Relaxed structures: Hf2SiGe

In Hf2SiGe, every Hf atom was replaced by V, Zr or Ta. Each began in the structure of Hf2SiGe, and the atoms and the lattice relaxed within its symmetry.

Ta2SiGe (Pmmm), held on the lattice of Hf2SiGe, relaxed in PBE (GPAW):
{"group": "Pmmm", "cell": {"a": 3.795, "b": 3.928, "c": 4.957}, "sites": [["Ge", "1d", 0.5, 0, 0.5], ["Si", "1f", 0.5, 0.5, 0], ["Ta", "1a", 0, 0, 0], ["Ta", "1g", 0, 0.5, 0.5]]}
